Relaxed structures: CaY2SnN

In CaY2SnN, every N atom was replaced by C or O. Each began in the structure of CaY2SnN, and the atoms and the lattice relaxed within its symmetry.

CaY2SnN (P4/mmm), relaxed in vdW-DF3-opt2 (Quantum ESPRESSO):
{"group": "P4/mmm", "cell": {"a": 4.765, "c": 4.806}, "sites": [["Ca", "1a", 0, 0, 0], ["N", "1b", 0, 0, 0.5], ["Sn", "1c", 0.5, 0.5, 0], ["Y", "2e", 0, 0.5, 0.5]]}

CaY2SnN (P4/mmm), relaxed in LDA (Quantum ESPRESSO):
{"group": "P4/mmm", "cell": {"a": 4.701, "c": 4.727}, "sites": [["Ca", "1a", 0, 0, 0], ["N", "1b", 0, 0, 0.5], ["Sn", "1c", 0.5, 0.5, 0], ["Y", "2e", 0, 0.5, 0.5]]}

CaY2SnN (P4/mmm), relaxed in rSCAN (VASP):
{"group": "P4/mmm", "cell": {"a": 4.787, "c": 4.848}, "sites": [["Ca", "1a", 0, 0, 0], ["N", "1b", 0, 0, 0.5], ["Sn", "1c", 0.5, 0.5, 0], ["Y", "2e", 0, 0.5, 0.5]]}

CaY2SnC (P4/mmm), relaxed in PBEsol (our DFT code):
{"group": "P4/mmm", "cell": {"a": 4.855, "c": 4.882}, "sites": [["C", "1b", 0, 0, 0.5], ["Ca", "1a", 0, 0, 0], ["Sn", "1c", 0.5, 0.5, 0], ["Y", "2e", 0, 0.5, 0.5]]}

CaY2SnC (P4/mmm), relaxed in vdW-DF3-opt2 (Quantum ESPRESSO):
{"group": "P4/mmm", "cell": {"a": 4.873, "c": 4.897}, "sites": [["C", "1b", 0, 0, 0.5], ["Ca", "1a", 0, 0, 0], ["Sn", "1c", 0.5, 0.5, 0], ["Y", "2e", 0, 0.5, 0.5]]}

CaY2SnC (P4/mmm), relaxed in LDA (Quantum ESPRESSO):
{"group": "P4/mmm", "cell": {"a": 4.808, "c": 4.823}, "sites": [["C", "1b", 0, 0, 0.5], ["Ca", "1a", 0, 0, 0], ["Sn", "1c", 0.5, 0.5, 0], ["Y", "2e", 0, 0.5, 0.5]]}

CaY2SnC (P4/mmm), relaxed in rSCAN (VASP):
{"group": "P4/mmm", "cell": {"a": 4.901, "c": 4.943}, "sites": [["C", "1b", 0, 0, 0.5], ["Ca", "1a", 0, 0, 0], ["Sn", "1c", 0.5, 0.5, 0], ["Y", "2e", 0, 0.5, 0.5]]}

CaY2SnO (P4/mmm), relaxed in PBEsol (our DFT code):
{"group": "P4/mmm", "cell": {"a": 4.714, "c": 4.729}, "sites": [["Ca", "1a", 0, 0, 0], ["O", "1b", 0, 0, 0.5], ["Sn", "1c", 0.5, 0.5, 0], ["Y", "2e", 0, 0.5, 0.5]]}

CaY2SnO (P4/mmm), relaxed in LDA (Quantum ESPRESSO):
{"group": "P4/mmm", "cell": {"a": 4.665, "c": 4.663}, "sites": [["Ca", "1a", 0, 0, 0], ["O", "1b", 0, 0, 0.5], ["Sn", "1c", 0.5, 0.5, 0], ["Y", "2e", 0, 0.5, 0.5]]}

CaY2SnO (P4/mmm), relaxed in rSCAN (VASP):
{"group": "P4/mmm", "cell": {"a": 4.76, "c": 4.788}, "sites": [["Ca", "1a", 0, 0, 0], ["O", "1b", 0, 0, 0.5], ["Sn", "1c", 0.5, 0.5, 0], ["Y", "2e", 0, 0.5, 0.5]]}
